Computed properties of Zn4P (Pm-3m)

This crystal was derived from Mn4N (Pm-3m) by replacing Mn by Zn, then replacing N by P.

How was it computed?
Structure relaxed by PBEsol in the program VASP. Relaxed separately: the machine-learned potential PET-OMAD-S, r2SCAN (VASP) and vdW-DF2 (VASP).

Computing times, on virtual CPUs of a shared Intel Xeon server
Method | k-points | One run
PBEsol (VASP) | 10×10×10 | 64 s on 1 CPU
vdW-DF2 (VASP) | 10×10×10 | 2.1 min on 1 CPU
r2SCAN (VASP) | 10×10×10 | 2.9 min on 2 CPUs
HSE06 (VASP) | 8×8×8 | 9.6 min on 16 CPUs
PET-OMAD-S | n/a | under 1 s on 1 CPU
One run is the wall time to compute the 5-atom cell from scratch, at fixed geometry with those k-points, plus any analysis of its bands, orbitals and charges, which differs between methods. HSE06 (VASP) takes its exact exchange from every second k-point along each axis.

A machine-learned potential finds that this structure, once disturbed, distorts and gains at least 340 meV per atom. The formation energy's elemental references include orthorhombic P. vdW-DF2 is the second nonlocal van der Waals functional, made for molecules. The density of states is a broadened average over interpolated bands, and can be 20% or more from the value at the Fermi level itself.

Where are the atoms?
data_Zn4P
_symmetry_space_group_name_H-M 'Pm-3m'
_symmetry_Int_Tables_number 221
_cell_length_a 4.631
_cell_length_b 4.631
_cell_length_c 4.631
_cell_angle_alpha 90
_cell_angle_beta 90
_cell_angle_gamma 90
loop_
_atom_site_label
_atom_site_fract_x
_atom_site_fract_y
_atom_site_fract_z
P1 0.5 0.5 0.5
Zn1 0 0 0
Zn2 0 0.5 0.5

What is known of its stability?
At 0 K, PBEsol finds almost no stiffness against one strain. In PBEsol it is unstable against its elements.

What does the calculation predict?
Property | PBEsol | PET-OMAD-S | r2SCAN | vdW-DF2
Formation energy (eV/atom) | 0.467 | 0.437 | 0.478 | n/a
Volume per atom (Å³) | 19.86 | 19.50 | 20.28 | 26.75
Density of states at E_F (states/eV per atom) | 0.37 | n/a | 0.36 | 0.51

It has no band gap in PBEsol, and the states at the Fermi level are mainly Zn p and Zn s. It has none in HSE06 either.